Relaxed structures: NaHS

In NaHS, every S atom was replaced by Se or Te. Each began in the structure of NaHS, and the atoms and the lattice relaxed within its symmetry.

NaHS (C2), relaxed in PBEsol (Quantum ESPRESSO):
{"group": "C2", "cell": {"a": 5.919, "b": 6.013, "c": 7.335, "beta": 91.08}, "sites": [["H", "4c", 0.0714, 0.5924, 0.7405], ["Na", "2a", 0, 0.0083, 0], ["Na", "2b", 0, 0.0203, 0.5], ["S", "4c", 0.2363, 0.7501, 0.7496]]}

NaHSe (C2), relaxed in r2SCAN (VASP):
{"group": "C2", "cell": {"a": 6.395, "b": 6.243, "c": 7.517, "beta": 91.31}, "sites": [["H", "4c", 0.0823, 0.5866, 0.7362], ["Na", "2a", 0, 0.0083, 0], ["Na", "2b", 0, 0.0206, 0.5], ["Se", "4c", 0.242, 0.7557, 0.7497]]}

NaHSe (C2), held on the lattice of NaHS, relaxed in PBEsol (Quantum ESPRESSO):
{"group": "C2", "cell": {"a": 5.92, "b": 6.012, "c": 7.336, "beta": 91.09}, "sites": [["H", "4c", 0.0465, 0.582, 0.7268], ["Na", "2a", 0, 0.0152, 0], ["Na", "2b", 0, 0.0318, 0.5], ["Se", "4c", 0.2283, 0.7512, 0.7494]]}

NaHSe (C2), held on the lattice of NaHS, relaxed in r2SCAN (VASP):
{"group": "C2", "cell": {"a": 5.952, "b": 6.066, "c": 7.277, "beta": 90.6}, "sites": [["H", "4c", 0.0532, 0.5869, 0.7389], ["Na", "2a", 0, 0.014, 0], ["Na", "2b", 0, 0.0222, 0.5], ["Se", "4c", 0.2338, 0.7517, 0.7499]]}
